NbMoTi4Si2C8 (Pm)

NbMoTi4Si2C8 was built from WTi2SiC4 (Pm; itself made from SiC by substitution) by replacing 50% of the W by Nb in an ordered pattern, then replacing W by Mo.

How was it computed?
r2SCAN: meta-GGA DFT (our DFT code), gave the structure
HSE06: hybrid DFT (our DFT code), relaxed for itself
PBEsol: plane-wave DFT (our DFT code), relaxed for itself

Computing times, on virtual CPUs of a shared AMD EPYC server
Method | k-points | One run
r2SCAN (our DFT code) | 5×9×3 | 1.8 min on 1 CPU
r2SCAN (VASP) | 5×9×3 | not given
PBEsol (our DFT code) | 5×9×3 | 60 s on 1 CPU
r2SCAN+rVV10 (our DFT code) | 5×9×3 | 71 s on 1 CPU
mBEEF (VASP) | 5×9×3 | not given
HSEsol (our DFT code) | 5×9×3 | 1.9 min on 4 CPUs
HSE06 (our DFT code) | 5×9×3 | 96 s on 4 CPUs
One run is the wall time to compute the 16-atom cell from scratch, at fixed geometry with those k-points, plus any analysis of its bands, orbitals and charges, which differs between methods.

The formation energy's elemental references include diamond-cubic C. HSE06 tends to make a metal's bands too wide and its moments too large, so a GGA is often nearer to measurement. The density of states is a broadened average over interpolated bands, and can be 20% or more from the value at the Fermi level itself.

What does the calculation predict?
Property | Method and value
Formation energy (eV/atom) | r2SCAN gives −0.147, HSE06 gives −0.065, PBEsol gives 0.011
Volume per atom (Å³) | r2SCAN gives 12.47, HSE06 gives 12.32, PBEsol gives 12.26
Density of states within 0.4 eV of E_F (states/eV per atom) | r2SCAN gives 0.34, HSE06 gives 0.20, PBEsol gives 0.37

It has no band gap in r2SCAN, and the states at the Fermi level are mainly Ti d and Mo d. It has none in HSEsol or HSE06 either.

Where are the atoms?
The crystal is monoclinic (Pm). Its primitive cell in extended XYZ format, in Å:
16
Lattice="5.7898 0 -0.0713 0 3.2592 0 -0.132 0 10.5734" pbc="T T T"
C 3.961 0 2.719
C 4.665 1.63 7.914
C 0.104 0 5.18
C 5.609 0 10.478
C 0.863 1.63 2.683
C 1.709 0 7.747
C 2.789 1.63 5.332
C 2.869 1.63 0.079
Si 0.014 0 3.243
Si 1.882 0 5.876
Ti 3.871 0 0.645
Ti 0.948 1.63 0.62
Ti 2.872 1.63 3.191
Ti 2.685 1.63 8.58
Nb 4.806 1.63 5.882
Mo 5.682 0 8.519